TaTiSi (P4/mbm)

TaTiSi was derived from Ta2Si (I4/mcm) by making a 1 + 1 superlattice of Ta and Ti (001) planes.

How was it computed?
The geometry is from r2SCAN (our DFT code, 500 eV cutoff) under symmetry constraints. Values from the hybrid HSE06 (our DFT code), the machine-learned potential PET-MAD-S 1.6 and the hybrid HSE03 (our DFT code) follow a separate relaxation.

Computing times, on virtual CPUs of a shared AMD EPYC server
Method | k-points | One run
r2SCAN (our DFT code) | 6×5×5 | 42 s on 1 CPU
r2SCAN (VASP) | 6×5×5 | not given
rMS-RPBEl (VASP) | 6×5×5 | not given
r2SCAN+SOC (our DFT code) | 6×5×5 | 91 s on 1 CPU
HSE06 (our DFT code) | 6×5×5 | 67 s on 4 CPUs
HSE03 (our DFT code) | 6×5×5 | 64 s on 4 CPUs
PET-MAD-S 1.6 | n/a | under 1 s on 1 CPU
PBEsol+DMFT (w2dynamics) | 8×6×6 | not given
One run is the wall time to compute the 12-atom cell from scratch, at fixed geometry with those k-points, plus any analysis of its bands, orbitals and charges, which differs between methods. DMFT's k-points and times are for primitive cells, which can have fewer atoms, and one run covers its bands and all the iterations of its loop.

HSE06 tends to make a metal's bands too wide and its moments too large, so a GGA is often nearer to measurement. HSE03 tends to make a metal's bands too wide and its moments too large, so a GGA is often nearer to measurement. HSE03 is the screened hybrid HSE with about the range that was first printed for it, which is shorter than HSE06's. The density of states is a broadened average over interpolated bands, and can be 20% or more from the value at the Fermi level itself.

Where are the atoms?
The crystal is tetragonal, P4/mbm (No. 127), with a = 6.131 Å, c = 5.003 Å. Its sites are Si 4e (0, 0, 0.246); Ti 4g (0.344, 0.156, 0); Ta 4h (0.161, 0.339, 1/2).

What does the calculation predict?
Formation energy (eV/atom): r2SCAN gives −0.698, HSE06 gives −0.742, PET-MAD-S 1.6 gives −0.701
Volume per atom (Å³): r2SCAN gives 15.67, HSE06 gives 15.61, PET-MAD-S 1.6 gives 15.71, HSE03 gives 15.63
Bulk modulus (GPa): PET-MAD-S 1.6 gives 156
Density of states within 0.4 eV of E_F (states/eV per atom): r2SCAN gives 0.58, HSE06 gives 0.46, HSE03 gives 0.50

It has no band gap in r2SCAN, and the states at the Fermi level are mainly Ti d and Ta d. It has none in HSE06 or HSE03 either. Dynamical mean-field theory (PBEsol+DMFT in w2dynamics; U = 3.7 eV and J = 0.57 eV on Ti d) describes the paramagnet at 600 K. Such results depend on U and J. The paramagnet is a Fermi liquid. It has a mass enhancement of 1.1 and no large unscreened d moment.

What is known of its stability?
At 0 K, PET-MAD-S 1.6 finds no imaginary vibration in a supercell of 24 atoms.